Gd3Mn6Co5B4 (P6/mmm)

The starting structure is that of Lu3Co11B4 (P6/mmm), with Lu replaced by Gd, and the Co on one of its sites replaced by Mn.

VASP relaxed the atoms and the lattice in PBE+U, with PBE PAW potentials (B, Mn_pv, Co, Gd), a 520 eV cutoff, Gaussian smearing of 0.1 eV, U = 6 eV on Gd f and 6×6×3 k-points along the computed cell's own vectors. The spins are collinear and spin–orbit coupling is left out, so no moment has an orbital part. An atom's moment is the part within a sphere round it, so the atoms' moments needn't add up to the cell's. In a test, such moments on V to Ni lay typically 0.2 to 0.4 μB from measured ordered moments. In a test, a search of spin orders like the one below ended with antiparallel spins for three in four known antiferromagnets, and with parallel ones for seven in eight ferromagnets.

Computing times, on virtual CPUs of a shared Intel Xeon server
Method | k-points | Work | Runs | Total CPU time
PBE+U (VASP) | 6×6×3 | 1 cell of 18 atoms, relaxed | 6 | 17 h
A total includes any relaxation, mostly from another method's geometry, and further runs for band edges, spin states, other properties or references, whose cells and meshes can differ.

The PBE+U formation energy is against the pure elements, each relaxed by the same method, and has no fitted corrections. In a test on known compounds, such values lay typically 0.05 eV per atom from measured enthalpies, and over 0.18 in one case of ten. It doesn't show whether the crystal is stable against other compounds.

Property | Method and value
Net spin moment of the 18-atom cell | PBE+U gives 6.96 μB
Formation energy | PBE+U gives −0.211 eV/atom
Volume | PBE+U gives 12.62 Å³ per atom

In PBE+U the state given has antiparallel spins that don't cancel, and no gap or one of under 0.1 eV. Its spins started with sizes of 4 μB on Mn, 2.5 μB on Co and 7 μB on Gd. The crystal was first relaxed from a start with the spin of Gd opposed to those of the 3d metals, and one other pattern of signs was then tried at that geometry. The first state is the one given. The other had parallel spins, with a net moment of 35.14 μB for this cell, and lay 29 meV per atom of Co, Gd or Mn above it. An order that wasn't tried may lie lower. The relaxation kept the symmetry of the atoms and their starting spins. Any distortions of under 0.02 Å were then averaged out.

The crystal is hexagonal (P6/mmm). Its 18-atom cell in extended XYZ format, in Å:
18
Lattice="5.1374 0 0 -2.5687 4.4492 0 0 0 9.9385" pbc="T T T"
B 2.569 1.483 6.422
B 0 2.966 6.422
B 0 2.966 3.516
B 2.569 1.483 3.516
Mn 1.284 2.225 7.943
Mn 2.569 0 7.943
Mn -1.284 2.225 7.943
Mn 1.284 2.225 1.996
Mn 2.569 0 1.996
Mn -1.284 2.225 1.996
Co 2.569 1.483 0
Co 0 2.966 0
Co 1.284 2.225 4.969
Co 2.569 0 4.969
Co -1.284 2.225 4.969
Gd 0 0 0
Gd 0 0 6.464
Gd 0 0 3.475

Spin moments in μB, in the same order of atoms:
PBE+U: 0.08 0.08 0.08 0.08 −2.05 −2.05 −2.05 −2.05 −2.05 −2.05 −1.31 −1.31 −0.19 −0.19 −0.19 7.00 6.97 6.97